Relaxed structures: UAl2

In UAl2, every U atom was replaced by Sc, Y or La. Each began in the structure of UAl2, and the atoms and the lattice relaxed within its symmetry.

UAl2 (Fd-3m), spin-polarized, relaxed in AM05 (VASP):
{"group": "Fd-3m", "origin": 2, "cell": {"a": 7.592}, "sites": [["Al", "16c", 0, 0, 0], ["U", "8b", 0.125, 0.125, 0.625]]}

ScAl2 (Fd-3m), relaxed in AM05 (VASP):
{"group": "Fd-3m", "origin": 2, "cell": {"a": 7.53}, "sites": [["Al", "16d", 0, 0, 0.5], ["Sc", "8a", 0.125, 0.125, 0.125]]}

ScAl2 (Fd-3m), relaxed in HSE06 (our DFT code):
{"group": "Fd-3m", "origin": 2, "cell": {"a": 7.567}, "sites": [["Al", "16d", 0, 0, 0.5], ["Sc", "8a", 0.125, 0.125, 0.125]]}

YAl2 (Fd-3m), relaxed in HSE06 (our DFT code):
{"group": "Fd-3m", "origin": 2, "cell": {"a": 7.864}, "sites": [["Al", "16d", 0, 0, 0.5], ["Y", "8a", 0.125, 0.125, 0.125]]}

LaAl2 (Fd-3m), relaxed in AM05 (VASP):
{"group": "Fd-3m", "origin": 2, "cell": {"a": 8.054}, "sites": [["Al", "16c", 0, 0, 0], ["La", "8b", 0.125, 0.125, 0.625]]}

ScAl2 (Fd-3m), held on the lattice of UAl2, relaxed in PBEsol (our DFT code):
{"group": "Fd-3m", "origin": 2, "cell": {"a": 7.614}, "sites": [["Al", "16d", 0, 0, 0.5], ["Sc", "8a", 0.125, 0.125, 0.125]]}

ScAl2 (Fd-3m), held on the lattice of UAl2, relaxed in AM05 (VASP):
{"group": "Fd-3m", "origin": 2, "cell": {"a": 7.592}, "sites": [["Al", "16c", 0, 0, 0], ["Sc", "8b", 0.125, 0.125, 0.625]]}

ScAl2 (Fd-3m), held on the lattice of UAl2, relaxed in r2SCAN (VASP):
{"group": "Fd-3m", "origin": 2, "cell": {"a": 7.699}, "sites": [["Al", "16c", 0, 0, 0], ["Sc", "8b", 0.125, 0.125, 0.625]]}

ScAl2 (Fd-3m), held on the lattice of UAl2, relaxed in HSE06 (our DFT code):
{"group": "Fd-3m", "origin": 2, "cell": {"a": 7.751}, "sites": [["Al", "16c", 0, 0, 0], ["Sc", "8b", 0.125, 0.125, 0.625]]}
